Computed properties of AuGaS2 (Ibam)

AuGaS2 was built from AuAlS2 (Ibam) by replacing Al by Ga.

HSE06+D3: hybrid DFT (VASP), gave the structure
r2SCAN+D3(BJ): meta-GGA DFT (VASP), relaxed for itself
PET-OMat-S+D3(BJ): machine-learned potential, relaxed for itself
revTPSS: meta-GGA DFT (VASP), at the HSE06+D3 geometry

Computing times, on virtual CPUs of a shared Intel Xeon server
Method | k-points | One run
HSE06+D3 (VASP) | 2×2×2 | 7.2 min on 1 CPU
r2SCAN+D3(BJ) (VASP) | 6×6×6 | 3.8 min on 2 CPUs
revTPSS (VASP) | 6×6×6 | 6.1 min on 2 CPUs
PET-OMat-S+D3(BJ) | n/a | under 1 s on 1 CPU
One run is the wall time to compute the 8-atom cell from scratch, at fixed geometry with those k-points, plus any analysis of its bands, orbitals and charges, which differs between methods. Semilocal runs correct the energies, forces and stresses of HSE06+D3 (VASP) for a coarse k-mesh, and a single run's time leaves them out.

The formation energy's elemental references include the S8 molecule. HSE06+D3 (VASP): In tests on layered crystals, this functional mostly had a layer's own lattice within 1%, but put the layers 2 to 3% too far apart. The HSE06+D3 k-mesh is coarse, which can put its gap about 0.1 eV off.

{"space_group": "Ibam (No. 72)", "abc_angstrom": [6.455, 8.98, 6.122], "angles": [90, 90, 90], "sites": [["Ga", "4b", 0, 0.5, 0.25], ["S", "8j", 0.1914, 0.3669, 0], ["Au", "4c", 0, 0, 0]]}

Ga has 4 S at 2.30 Å.

Property | HSE06+D3 | r2SCAN+D3(BJ) | PET-OMat-S+D3(BJ) | revTPSS
Band gap (eV) | 1.75 | 0.92 | n/a | 0.88
Formation energy (eV/atom) | n/a | −0.600 | −0.518 | n/a
Volume per atom (Å³) | 22.18 | 21.48 | 21.23 | n/a
Bulk modulus (GPa) | 25 | 33 | 30 | n/a
Harmonic-mean electron mass (m_e) | n/a | 0.262 | n/a | 0.252
Harmonic-mean hole mass (m_e) | n/a | 0.27 | n/a | 0.26
Shear modulus (GPa) | 15 | 18 | 17 | n/a

In HSE06+D3 the gap is direct; the valence edge is mainly Au d, S p and Au s; the conduction edge is mainly Ga s and Au p.

At 0 K, rev-vdW-DF2 in the program VASP finds no imaginary vibration at the zone centre.